Zr6Ge2N (P-31m)

This crystal was built from Zr6C2N (P-31m) by replacing C by Ge.

How was it computed?
Structure relaxed by r2SCAN in our DFT code. Relaxed separately: the hybrid HSE06 (our DFT code), PBEsol (our DFT code) and the machine-learned potential SevenNet-0.

Computing times, on virtual CPUs of a shared AMD EPYC server
Method | k-points | One run
r2SCAN (our DFT code) | 7×7×6 | 55 s on 1 CPU
PBEsol (our DFT code) | 7×7×6 | 43 s on 1 CPU
OFR2 (VASP) | 7×7×6 | not given
r2SCAN (our DFT code, second run) | 7×7×6 | 37 s on 1 CPU
HSE06 (our DFT code) | 7×7×6 | 60 s on 8 CPUs
SevenNet-0 | n/a | under 1 s on 1 CPU
One run is the wall time to compute the 9-atom cell from scratch, at fixed geometry with those k-points, plus any analysis of its bands, orbitals and charges, which differs between methods.

HSE06 tends to make a metal's bands too wide and its moments too large, so a GGA is often nearer to measurement. The density of states is a broadened average over interpolated bands, and can be 20% or more from the value at the Fermi level itself.

Where are the atoms?
{"space_group": "P-31m (No. 162)", "abc_angstrom": [6.256, 6.256, 5.441], "angles": [90, 90, 120], "sites": [["Ge", "2c", 0.3333, 0.6667, 0], ["N", "1a", 0, 0, 0], ["Zr", "6k", 0, 0.2968, 0.2649]]}

What does the calculation predict?
Property | r2SCAN | HSE06 | PBEsol | SevenNet-0
Formation energy (eV/atom) | −0.608 | −0.581 | −0.572 | −0.478
Volume per atom (Å³) | 20.49 | 20.32 | 19.86 | 20.87
Bulk modulus (GPa) | 104 | 107 | 103 | n/a
Density of states at E_F (states/eV per atom) | 0.71 | 0.55 | 0.79 | n/a
Shear modulus (GPa) | 31 | 29 | 26 | n/a
Debye temperature from elasticity (K) | 271 | 263 | 245 | n/a
Highest phonon at Γ (cm⁻¹) | n/a | 398 | 407 | 367

It has no band gap in r2SCAN, and the states at the Fermi level are mainly Zr d. It has none in HSE06 either.

What is known of its stability?
At 0 K, PBEsol finds no imaginary vibration at the zone centre, though SevenNet-0 finds it unstable against strain.